Crystal record: Ta2Zn3Al3 (Pmmm)

This crystal was built from Hf2Zn3Al3 (Pmmm) by replacing Hf by Ta.

Method
r2SCAN: meta-GGA DFT (VASP), gave the structure
HSE06: hybrid DFT (VASP), at the r2SCAN geometry
PET-OMat-S: machine-learned potential, relaxed for itself

Computing times, on virtual CPUs of a shared Intel Xeon server
Method | k-points | One run
r2SCAN (VASP) | 9×9×4 | not given
r2SCAN (GPAW) | 9×9×4 | 1.9 min on 8 CPUs
MS-B86bl (VASP) | 9×9×4 | not given
revTPSS (VASP) | 9×9×4 | not given
HSE06 (VASP) | 8×8×4 | not given
PET-OMat-S | n/a | under 1 s on 1 CPU
One run is the wall time to compute the 8-atom cell from scratch, at fixed geometry with those k-points, plus any analysis of its bands, orbitals and charges, which differs between methods. HSE06 (VASP) takes its exact exchange from every second k-point along each axis.

HSE06 tends to make a metal's bands too wide and its moments too large, so a GGA is often nearer to measurement. The density of states is a broadened average over interpolated bands, and can be 20% or more from the value at the Fermi level itself.

Structure
The crystal is orthorhombic (Pmmm). Its primitive cell in JSON:
{"lattice_angstrom": [[3.9301, 0.0, 0.0], [0.0, 0.0, -3.9623], [0.0, 7.7517, 0.0]], "species": ["Al", "Al", "Al", "Zn", "Zn", "Zn", "Ta", "Ta"], "fractional": [[0.5, 0.0, 0.0], [0.5, 0.0, 0.5], [0.0, 0.5, 0.5], [0.0, 0.5, 0.0], [0.5, 0.5, 0.2494], [0.5, 0.5, 0.7506], [0.0, 0.0, 0.2517], [0.0, 0.0, 0.7483]]}

Properties
Formation energy (eV/atom): r2SCAN gives −0.212, PET-OMat-S gives −0.173
Volume per atom (Å³): r2SCAN gives 15.09, PET-OMat-S gives 15.45
Bulk modulus (GPa): PET-OMat-S gives 127
Density of states at E_F (states/eV per atom): r2SCAN gives 0.29, HSE06 gives 0.22

It has no band gap in r2SCAN, and the states at the Fermi level are mainly Ta d. It has none in HSE06 either.

Stability
At 0 K, PET-OMat-S finds no imaginary vibration in a supercell of 32 atoms.